Relaxed structures: RuCoNiAl3

Biaxial strain was applied to RuCoNiAl3 in the (110) plane. Positive strain is tensile. The atoms and the rest of the lattice relaxed, so that the only stress is the imposed one.

RuCoNiAl3 (P4mm), relaxed in rMS-RPBEl (VASP):
{"group": "P4mm", "cell": {"a": 2.941, "c": 8.545}, "sites": [["Al", "1b", 0.5, 0.5, 0.1651], ["Al", "1b", 0.5, 0.5, 0.4968], ["Al", "1b", 0.5, 0.5, 0.838], ["Co", "1a", 0, 0, 0.0077], ["Ni", "1a", 0, 0, 0.3266], ["Ru", "1a", 0, 0, 0.6658]]}

RuCoNiAl3 (P4mm), relaxed in HSE03 (our DFT code):
{"group": "P4mm", "cell": {"a": 2.93, "c": 8.472}, "sites": [["Al", "1b", 0.5, 0.5, 0.1643], ["Al", "1b", 0.5, 0.5, 0.5001], ["Al", "1b", 0.5, 0.5, 0.8352], ["Co", "1a", 0, 0, 0.0078], ["Ni", "1a", 0, 0, 0.327], ["Ru", "1a", 0, 0, 0.6657]]}

RuCoNiAl3 (P4mm), -2% biaxial strain in the (110) plane, relaxed in r2SCAN (our DFT code):
{"group": "Cmm2", "cell": {"a": 4.058, "b": 4.187, "c": 8.34}, "sites": [["Al", "2b", 0, 0.5, 0.165], ["Al", "2b", 0, 0.5, 0.496], ["Al", "2b", 0, 0.5, 0.8387], ["Co", "2a", 0, 0, 0.0077], ["Ni", "2a", 0, 0, 0.327], ["Ru", "2a", 0, 0, 0.6656]]}

RuCoNiAl3 (P4mm), -2% biaxial strain in the (110) plane, relaxed in PBEsol (our DFT code):
{"group": "Cmm2", "cell": {"a": 4.053, "b": 4.184, "c": 8.332}, "sites": [["Al", "2b", 0, 0.5, 0.1645], ["Al", "2b", 0, 0.5, 0.4955], ["Al", "2b", 0, 0.5, 0.8396], ["Co", "2a", 0, 0, 0.0077], ["Ni", "2a", 0, 0, 0.327], ["Ru", "2a", 0, 0, 0.6657]]}

RuCoNiAl3 (P4mm), -2% biaxial strain in the (110) plane, relaxed in rMS-RPBEl (VASP):
{"group": "Cmm2", "cell": {"a": 4.076, "b": 4.205, "c": 8.374}, "sites": [["Al", "2b", 0, 0.5, 0.1654], ["Al", "2b", 0, 0.5, 0.4961], ["Al", "2b", 0, 0.5, 0.8385], ["Co", "2a", 0, 0, 0.0077], ["Ni", "2a", 0, 0, 0.3267], ["Ru", "2a", 0, 0, 0.6657]]}

RuCoNiAl3 (P4mm), -2% biaxial strain in the (110) plane, relaxed in HSE03 (our DFT code):
{"group": "Cmm2", "cell": {"a": 4.06, "b": 4.188, "c": 8.303}, "sites": [["Al", "2b", 0, 0.5, 0.1648], ["Al", "2b", 0, 0.5, 0.4988], ["Al", "2b", 0, 0.5, 0.836], ["Co", "2a", 0, 0, 0.008], ["Ni", "2a", 0, 0, 0.3269], ["Ru", "2a", 0, 0, 0.6656]]}

RuCoNiAl3 (P4mm), -2% biaxial strain in the (110) plane, relaxed in HSE06 (our DFT code):
{"group": "Cmm2", "cell": {"a": 4.058, "b": 4.185, "c": 8.298}, "sites": [["Al", "2b", 0, 0.5, 0.1647], ["Al", "2b", 0, 0.5, 0.4991], ["Al", "2b", 0, 0.5, 0.8358], ["Co", "2a", 0, 0, 0.008], ["Ni", "2a", 0, 0, 0.3269], ["Ru", "2a", 0, 0, 0.6655]]}

RuCoNiAl3 (P4mm), -1% biaxial strain in the (110) plane, relaxed in r2SCAN (our DFT code):
{"group": "Cmm2", "cell": {"a": 4.099, "b": 4.164, "c": 8.425}, "sites": [["Al", "2b", 0, 0.5, 0.1648], ["Al", "2b", 0, 0.5, 0.4963], ["Al", "2b", 0, 0.5, 0.8385], ["Co", "2a", 0, 0, 0.0076], ["Ni", "2a", 0, 0, 0.3271], ["Ru", "2a", 0, 0, 0.6656]]}

RuCoNiAl3 (P4mm), -1% biaxial strain in the (110) plane, relaxed in PBEsol (our DFT code):
{"group": "Cmm2", "cell": {"a": 4.094, "b": 4.16, "c": 8.417}, "sites": [["Al", "2b", 0, 0.5, 0.1643], ["Al", "2b", 0, 0.5, 0.4958], ["Al", "2b", 0, 0.5, 0.8394], ["Co", "2a", 0, 0, 0.0076], ["Ni", "2a", 0, 0, 0.3271], ["Ru", "2a", 0, 0, 0.6657]]}

RuCoNiAl3 (P4mm), -1% biaxial strain in the (110) plane, relaxed in rMS-RPBEl (VASP):
{"group": "Cmm2", "cell": {"a": 4.117, "b": 4.182, "c": 8.459}, "sites": [["Al", "2b", 0, 0.5, 0.1652], ["Al", "2b", 0, 0.5, 0.4965], ["Al", "2b", 0, 0.5, 0.8383], ["Co", "2a", 0, 0, 0.0077], ["Ni", "2a", 0, 0, 0.3265], ["Ru", "2a", 0, 0, 0.6657]]}

RuCoNiAl3 (P4mm), -1% biaxial strain in the (110) plane, relaxed in HSE03 (our DFT code):
{"group": "Cmm2", "cell": {"a": 4.102, "b": 4.166, "c": 8.387}, "sites": [["Al", "2b", 0, 0.5, 0.1645], ["Al", "2b", 0, 0.5, 0.4994], ["Al", "2b", 0, 0.5, 0.8356], ["Co", "2a", 0, 0, 0.0079], ["Ni", "2a", 0, 0, 0.3269], ["Ru", "2a", 0, 0, 0.6656]]}

RuCoNiAl3 (P4mm), -1% biaxial strain in the (110) plane, relaxed in HSE06 (our DFT code):
{"group": "Cmm2", "cell": {"a": 4.099, "b": 4.163, "c": 8.383}, "sites": [["Al", "2b", 0, 0.5, 0.1644], ["Al", "2b", 0, 0.5, 0.4998], ["Al", "2b", 0, 0.5, 0.8353], ["Co", "2a", 0, 0, 0.0079], ["Ni", "2a", 0, 0, 0.327], ["Ru", "2a", 0, 0, 0.6656]]}

RuCoNiAl3 (P4mm), +1% biaxial strain in the (110) plane, relaxed in r2SCAN (our DFT code):
{"group": "Cmm2", "cell": {"a": 4.117, "b": 4.182, "c": 8.595}, "sites": [["Al", "2b", 0, 0.5, 0.1619], ["Al", "2b", 0, 0.5, 0.5029], ["Al", "2b", 0, 0.5, 0.8356], ["Co", "2a", 0, 0, 0.9926], ["Ni", "2a", 0, 0, 0.6728], ["Ru", "2a", 0, 0, 0.3343]]}

RuCoNiAl3 (P4mm), +1% biaxial strain in the (110) plane, relaxed in PBEsol (our DFT code):
{"group": "Cmm2", "cell": {"a": 4.111, "b": 4.177, "c": 8.587}, "sites": [["Al", "2b", 0, 0.5, 0.1609], ["Al", "2b", 0, 0.5, 0.5034], ["Al", "2b", 0, 0.5, 0.8361], ["Co", "2a", 0, 0, 0.9926], ["Ni", "2a", 0, 0, 0.6728], ["Ru", "2a", 0, 0, 0.3342]]}

RuCoNiAl3 (P4mm), +1% biaxial strain in the (110) plane, relaxed in rMS-RPBEl (VASP):
{"group": "Cmm2", "cell": {"a": 4.136, "b": 4.201, "c": 8.63}, "sites": [["Al", "2b", 0, 0.5, 0.1623], ["Al", "2b", 0, 0.5, 0.5028], ["Al", "2b", 0, 0.5, 0.8351], ["Co", "2a", 0, 0, 0.9925], ["Ni", "2a", 0, 0, 0.673], ["Ru", "2a", 0, 0, 0.3343]]}

RuCoNiAl3 (P4mm), +1% biaxial strain in the (110) plane, relaxed in HSE03 (our DFT code):
{"group": "Cmm2", "cell": {"a": 4.121, "b": 4.185, "c": 8.557}, "sites": [["Al", "2b", 0, 0.5, 0.1652], ["Al", "2b", 0, 0.5, 0.4993], ["Al", "2b", 0, 0.5, 0.836], ["Co", "2a", 0, 0, 0.9922], ["Ni", "2a", 0, 0, 0.673], ["Ru", "2a", 0, 0, 0.3342]]}

RuCoNiAl3 (P4mm), +1% biaxial strain in the (110) plane, relaxed in HSE06 (our DFT code):
{"group": "Cmm2", "cell": {"a": 4.118, "b": 4.182, "c": 8.552}, "sites": [["Al", "2b", 0, 0.5, 0.1655], ["Al", "2b", 0, 0.5, 0.499], ["Al", "2b", 0, 0.5, 0.8361], ["Co", "2a", 0, 0, 0.9922], ["Ni", "2a", 0, 0, 0.673], ["Ru", "2a", 0, 0, 0.3343]]}

RuCoNiAl3 (P4mm), +2% biaxial strain in the (110) plane, relaxed in r2SCAN (our DFT code):
{"group": "Cmm2", "cell": {"a": 4.095, "b": 4.224, "c": 8.68}, "sites": [["Al", "2b", 0, 0.5, 0.1621], ["Al", "2b", 0, 0.5, 0.5025], ["Al", "2b", 0, 0.5, 0.8358], ["Co", "2a", 0, 0, 0.9927], ["Ni", "2a", 0, 0, 0.6727], ["Ru", "2a", 0, 0, 0.3342]]}

RuCoNiAl3 (P4mm), +2% biaxial strain in the (110) plane, relaxed in PBEsol (our DFT code):
{"group": "Cmm2", "cell": {"a": 4.088, "b": 4.218, "c": 8.672}, "sites": [["Al", "2b", 0, 0.5, 0.1611], ["Al", "2b", 0, 0.5, 0.503], ["Al", "2b", 0, 0.5, 0.8363], ["Co", "2a", 0, 0, 0.9927], ["Ni", "2a", 0, 0, 0.6727], ["Ru", "2a", 0, 0, 0.3341]]}

RuCoNiAl3 (P4mm), +2% biaxial strain in the (110) plane, relaxed in rMS-RPBEl (VASP):
{"group": "Cmm2", "cell": {"a": 4.114, "b": 4.242, "c": 8.716}, "sites": [["Al", "2b", 0, 0.5, 0.1627], ["Al", "2b", 0, 0.5, 0.5024], ["Al", "2b", 0, 0.5, 0.8353], ["Co", "2a", 0, 0, 0.9928], ["Ni", "2a", 0, 0, 0.6724], ["Ru", "2a", 0, 0, 0.3343]]}

RuCoNiAl3 (P4mm), +2% biaxial strain in the (110) plane, relaxed in HSE03 (our DFT code):
{"group": "Cmm2", "cell": {"a": 4.098, "b": 4.226, "c": 8.642}, "sites": [["Al", "2b", 0, 0.5, 0.1655], ["Al", "2b", 0, 0.5, 0.4987], ["Al", "2b", 0, 0.5, 0.8363], ["Co", "2a", 0, 0, 0.9923], ["Ni", "2a", 0, 0, 0.673], ["Ru", "2a", 0, 0, 0.3341]]}

RuCoNiAl3 (P4mm), +2% biaxial strain in the (110) plane, relaxed in HSE06 (our DFT code):
{"group": "Cmm2", "cell": {"a": 4.095, "b": 4.223, "c": 8.637}, "sites": [["Al", "2b", 0, 0.5, 0.1659], ["Al", "2b", 0, 0.5, 0.4984], ["Al", "2b", 0, 0.5, 0.8364], ["Co", "2a", 0, 0, 0.9922], ["Ni", "2a", 0, 0, 0.673], ["Ru", "2a", 0, 0, 0.3342]]}

RuCoNiAl3 (P4mm), +2% biaxial strain in the (110) plane, other dimensions held, relaxed in r2SCAN (our DFT code):
{"group": "Cmm2", "cell": {"a": 4.141, "b": 4.224, "c": 8.68}, "sites": [["Al", "2b", 0, 0.5, 0.1627], ["Al", "2b", 0, 0.5, 0.5019], ["Al", "2b", 0, 0.5, 0.8358], ["Co", "2a", 0, 0, 0.9926], ["Ni", "2a", 0, 0, 0.6727], ["Ru", "2a", 0, 0, 0.3342]]}

RuCoNiAl3 (P4mm), +2% biaxial strain in the (110) plane, other dimensions held, relaxed in PBEsol (our DFT code):
{"group": "Cmm2", "cell": {"a": 4.135, "b": 4.218, "c": 8.672}, "sites": [["Al", "2b", 0, 0.5, 0.1617], ["Al", "2b", 0, 0.5, 0.5025], ["Al", "2b", 0, 0.5, 0.8363], ["Co", "2a", 0, 0, 0.9926], ["Ni", "2a", 0, 0, 0.6727], ["Ru", "2a", 0, 0, 0.3342]]}

RuCoNiAl3 (P4mm), +2% biaxial strain in the (110) plane, other dimensions held, relaxed in rMS-RPBEl (VASP):
{"group": "Cmm2", "cell": {"a": 4.159, "b": 4.242, "c": 8.716}, "sites": [["Al", "2b", 0, 0.5, 0.1634], ["Al", "2b", 0, 0.5, 0.5019], ["Al", "2b", 0, 0.5, 0.8354], ["Co", "2a", 0, 0, 0.9928], ["Ni", "2a", 0, 0, 0.6722], ["Ru", "2a", 0, 0, 0.3344]]}

RuCoNiAl3 (P4mm), +2% biaxial strain in the (110) plane, other dimensions held, relaxed in HSE03 (our DFT code):
{"group": "Cmm2", "cell": {"a": 4.143, "b": 4.226, "c": 8.642}, "sites": [["Al", "2b", 0, 0.5, 0.166], ["Al", "2b", 0, 0.5, 0.4983], ["Al", "2b", 0, 0.5, 0.8362], ["Co", "2a", 0, 0, 0.9922], ["Ni", "2a", 0, 0, 0.673], ["Ru", "2a", 0, 0, 0.3342]]}

RuCoNiAl3 (P4mm), +2% biaxial strain in the (110) plane, other dimensions held, relaxed in HSE06 (our DFT code):
{"group": "Cmm2", "cell": {"a": 4.141, "b": 4.223, "c": 8.637}, "sites": [["Al", "2b", 0, 0.5, 0.1664], ["Al", "2b", 0, 0.5, 0.4979], ["Al", "2b", 0, 0.5, 0.8363], ["Co", "2a", 0, 0, 0.9922], ["Ni", "2a", 0, 0, 0.673], ["Ru", "2a", 0, 0, 0.3342]]}
